Relaxed structures: InClBr2

In InClBr2, one Cl atom in 8 (site 2 of 2) was replaced by Se, Te or I. All runs used one cell of 32 atoms, in which the atoms and the lattice relaxed.

InClBr2 (P1), relaxed in r2SCAN+D3(BJ):
32
Lattice="-7.4556 -2.3053 6.3688 2.4154 -8.0793 5.7507 9.015 3.4981 6.2465" pbc="T T T"
In -0.002 -0.002 0.004
Br 3.517 -2.277 4.486
Cl 0.254 -3.974 4.625
Br -3.068 -2.284 4.671
Br 0.102 -0.264 4.726
In 2.416 -4.214 5.977
In 5.713 -2.293 6.003
In -4.169 -4.221 6.163
In -0.872 -2.3 6.188
In 5.716 1.575 6.225
Cl 4.589 -4.156 7.335
Br 1.421 -6.225 7.43
Cl -1.997 -4.164 7.52
Cl 7.888 1.632 7.583
Br 1.328 -2.465 7.698
Br 4.72 -0.437 7.677
Br -5.258 -2.472 7.883
Br -1.865 -0.444 7.862
Br 9.233 -4.568 10.485
Cl 5.969 -6.265 10.624
Br -4.068 -8.351 10.662
Br 2.647 -4.575 10.67
Br 5.817 -2.555 10.725
Cl -0.616 -6.272 10.809
Br -0.768 -2.562 10.91
Cl 2.684 -0.483 11.057
In 1.546 -6.512 12.161
In 4.843 -4.591 12.187
Cl 3.718 -6.454 13.519
Br 7.043 -4.755 13.697
Br 0.457 -4.763 13.882
Br 3.85 -2.735 13.861

InClBr2 (P1), relaxed in rVV10:
32
Lattice="-7.5382 -2.3199 6.2901 2.4327 -8.1573 5.6589 9.0974 3.5453 6.1579" pbc="T T T"
In -0.002 -0.005 0.007
Br 3.531 -2.268 4.375
Cl 0.234 -4.023 4.502
Br -3.12 -2.275 4.565
Br 0.127 -0.257 4.616
In 2.433 -4.255 5.888
In 5.763 -2.311 5.916
In -4.219 -4.262 6.079
In -0.888 -2.318 6.107
In 5.765 1.596 6.138
Cl 4.646 -4.219 7.274
Br 1.386 -6.282 7.365
Cl -2.005 -4.226 7.465
Cl 7.979 1.632 7.523
Br 1.353 -2.456 7.642
Br 4.719 -0.431 7.614
Br -5.299 -2.463 7.833
Br -1.933 -0.438 7.805
Br 9.297 -4.574 10.283
Cl 5.999 -6.329 10.41
Br -4.092 -8.421 10.466
Br 2.645 -4.581 10.474
Br 5.892 -2.563 10.524
Cl -0.653 -6.336 10.601
Br -0.76 -2.57 10.715
Cl 2.679 -0.485 10.85
In 1.546 -6.568 11.987
In 4.877 -4.624 12.015
Cl 3.76 -6.532 13.373
Br 7.118 -4.762 13.551
Br 0.466 -4.769 13.741
Br 3.832 -2.744 13.713

Se substituting for Cl (site 2 of 2) in InClBr2 (P1), 1 in 8, spin-polarized, relaxed in r2SCAN+D3(BJ):
32
Lattice="-7.4738 -2.2748 6.3701 2.4449 -8.0722 5.7436 9.034 3.4785 6.2545" pbc="T T T"
Br 3.557 -2.264 4.488
Cl 0.278 -3.95 4.617
Br -3.057 -2.256 4.671
Br 0.104 -0.229 4.743
In 2.435 -4.202 5.977
In 5.757 -2.292 6.019
In -0.862 -2.294 6.188
In 5.717 1.583 6.217
Cl 4.601 -4.151 7.348
Br 1.453 -6.219 7.423
Cl -1.997 -4.151 7.51
Cl 7.889 1.629 7.572
Br 1.339 -2.453 7.693
Br 4.718 -0.451 7.684
Br -5.275 -2.463 7.874
Br -1.86 -0.447 7.879
Se 5.937 -6.377 10.476
Br 9.294 -4.548 10.459
Br -4.048 -8.298 10.662
Br 2.597 -4.509 10.723
Br 5.84 -2.535 10.703
Cl -0.619 -6.282 10.851
Br -0.677 -2.575 10.954
Cl 2.697 -0.463 11.054
In 1.556 -6.472 12.185
In 4.887 -4.601 12.182
In 4.862 -0.721 12.401
Cl 3.729 -6.46 13.537
Br 7.096 -4.731 13.723
Br 0.453 -4.766 13.939
Br 3.889 -2.741 13.851
In 4.005 -6.866 18.36

Se substituting for Cl (site 2 of 2) in InClBr2 (P1), 1 in 8, spin-polarized, relaxed in rVV10:
32
Lattice="-7.5558 -2.2852 6.2739 2.4714 -8.139 5.6457 9.1339 3.5249 6.1718" pbc="T T T"
Br 3.585 -2.25 4.368
Cl 0.27 -3.99 4.488
Br -3.103 -2.243 4.557
Br 0.13 -0.217 4.632
In 2.463 -4.235 5.887
In 5.821 -2.296 5.929
In -0.876 -2.312 6.104
In 5.778 1.622 6.112
Cl 4.67 -4.2 7.289
Br 1.433 -6.266 7.356
Cl -2.003 -4.21 7.446
Cl 7.986 1.628 7.507
Br 1.37 -2.43 7.626
Br 4.718 -0.437 7.615
Br -5.319 -2.462 7.808
Br -1.933 -0.434 7.822
Se 5.98 -6.48 10.277
Br 9.395 -4.521 10.251
Br -4.048 -8.351 10.452
Br 2.617 -4.506 10.51
Br 5.942 -2.534 10.49
Cl -0.64 -6.335 10.632
Br -0.646 -2.574 10.738
Cl 2.714 -0.46 10.834
In 1.572 -6.504 12.003
In 4.953 -4.644 11.987
In 4.914 -0.72 12.219
In 1.579 1.239 12.438
Cl 3.775 -6.529 13.391
Br 7.198 -4.719 13.568
Br 3.896 -2.759 13.686
Br 0.476 -4.745 13.78

Te substituting for Cl (site 2 of 2) in InClBr2 (P1), 1 in 8, spin-polarized, relaxed in r2SCAN+D3(BJ):
32
Lattice="-7.505 -2.235 6.3973 2.4838 -8.0802 5.7477 9.0721 3.4821 6.3057" pbc="T T T"
Br 3.609 -2.262 4.521
Cl 0.303 -3.923 4.634
Br -3.049 -2.21 4.699
Br 0.094 -0.184 4.784
In 2.459 -4.198 5.999
In 5.812 -2.299 6.071
In -0.849 -2.28 6.211
In 5.752 1.575 6.259
Br 1.496 -6.228 7.432
Cl 4.618 -4.151 7.385
Cl -2.005 -4.122 7.528
Cl 7.921 1.644 7.614
Br 1.356 -2.447 7.71
Br 4.786 -0.469 7.749
Br -5.305 -2.447 7.882
Br -1.834 -0.44 7.925
Te 5.925 -6.434 10.342
Br 9.385 -4.544 10.505
Br -4.036 -8.242 10.705
Br 2.572 -4.449 10.808
Br 5.869 -2.482 10.766
Cl -0.611 -6.271 10.939
Br -0.619 -2.564 11.042
Cl 2.723 -0.409 11.114
In 4.913 -4.571 12.24
In 1.579 -6.436 12.252
In 4.891 -0.683 12.456
Cl 3.741 -6.426 13.611
Br 7.143 -4.739 13.765
Br 3.937 -2.711 13.916
Br 0.459 -4.773 14.037
In 4.053 -6.826 18.425

Te substituting for Cl (site 2 of 2) in InClBr2 (P1), 1 in 8, spin-polarized, relaxed in rVV10:
32
Lattice="-7.579 -2.2403 6.2981 2.5162 -8.1504 5.6499 9.1691 3.5281 6.2298" pbc="T T T"
Br 3.641 -2.25 4.403
Cl 0.3 -3.964 4.505
Br -3.088 -2.188 4.584
Br 0.13 -0.169 4.668
In 2.489 -4.234 5.911
In 5.88 -2.303 5.984
In -0.856 -2.298 6.124
In 5.804 1.607 6.173
Cl 4.692 -4.204 7.329
Br 1.48 -6.279 7.368
Cl -2.009 -4.175 7.465
Br 1.392 -2.425 7.644
Cl 8.015 1.641 7.556
Br 4.79 -0.467 7.693
Br -5.351 -2.449 7.809
Br -1.892 -0.423 7.865
Te 5.972 -6.525 10.146
Br 9.477 -4.522 10.309
Br -4.026 -8.293 10.491
Br 2.605 -4.443 10.591
Br 5.988 -2.479 10.565
Cl -0.621 -6.322 10.72
Br -0.587 -2.555 10.825
Cl 2.742 -0.404 10.893
In 1.608 -6.464 12.064
In 4.989 -4.605 12.059
In 4.946 -0.678 12.271
Cl 3.799 -6.501 13.462
Br 7.25 -4.732 13.63
Br 3.946 -2.724 13.756
Br 0.497 -4.75 13.875
In 4.101 -6.861 18.146

I substituting for Cl (site 2 of 2) in InClBr2 (P1), 1 in 8, relaxed in r2SCAN+D3(BJ):
32
Lattice="-7.5257 -2.2534 6.4255 2.4568 -8.0916 5.7521 9.0691 3.5081 6.2984" pbc="T T T"
Br 3.589 -2.28 4.512
Cl 0.275 -3.937 4.643
Br -3.088 -2.234 4.717
Br 0.043 -0.202 4.766
In 2.441 -4.2 5.994
In 5.781 -2.305 6.056
In -4.201 -4.17 6.198
In -0.87 -2.28 6.211
In 5.788 1.573 6.275
Br 1.474 -6.226 7.442
Cl 4.601 -4.148 7.374
Cl -2.015 -4.127 7.548
Cl 7.941 1.668 7.648
Br 1.343 -2.448 7.707
Br 4.809 -0.449 7.745
Br -5.31 -2.444 7.93
Br -1.838 -0.446 7.922
I 5.915 -6.372 10.362
Br 9.36 -4.564 10.539
Br -4.087 -8.282 10.736
Br 2.564 -4.471 10.809
Br 5.815 -2.484 10.811
Cl -0.642 -6.259 10.927
Br -0.689 -2.548 11.055
Cl 2.693 -0.41 11.164
In -5.054 -10.334 12.178
In 1.54 -6.474 12.247
In 4.837 -4.539 12.271
Cl 3.707 -6.406 13.613
Br 7.086 -4.766 13.731
Br 0.426 -4.792 14.026
Br 3.899 -2.687 13.966

I substituting for Cl (site 2 of 2) in InClBr2 (P1), 1 in 8, relaxed in rVV10:
32
Lattice="-7.6067 -2.2667 6.3385 2.4791 -8.1707 5.6583 9.1584 3.557 6.2132" pbc="T T T"
Br 3.61 -2.27 4.394
Cl 0.26 -3.987 4.512
Br -3.137 -2.223 4.602
Br 0.07 -0.194 4.644
In 2.463 -4.241 5.9
In 5.839 -2.318 5.962
In -4.247 -4.213 6.097
In -0.881 -2.3 6.121
In 5.841 1.597 6.206
Cl 4.662 -4.207 7.306
Br 1.45 -6.282 7.374
Cl -2.024 -4.185 7.486
Br 1.372 -2.439 7.644
Cl 8.039 1.67 7.59
Br 4.815 -0.45 7.691
Br -5.357 -2.444 7.862
Br -1.892 -0.438 7.854
I 5.95 -6.442 10.173
Br 9.426 -4.566 10.343
Br -4.103 -8.351 10.525
Br 2.578 -4.474 10.608
Br 5.909 -2.498 10.615
Cl -0.669 -6.319 10.706
Br -0.676 -2.546 10.853
Cl 2.697 -0.411 10.945
In -5.117 -10.428 11.989
In 1.552 -6.525 12.058
In 4.883 -4.573 12.118
Cl 3.749 -6.486 13.473
Br 7.175 -4.769 13.607
Br 3.885 -2.69 13.817
Br 0.441 -4.798 13.874
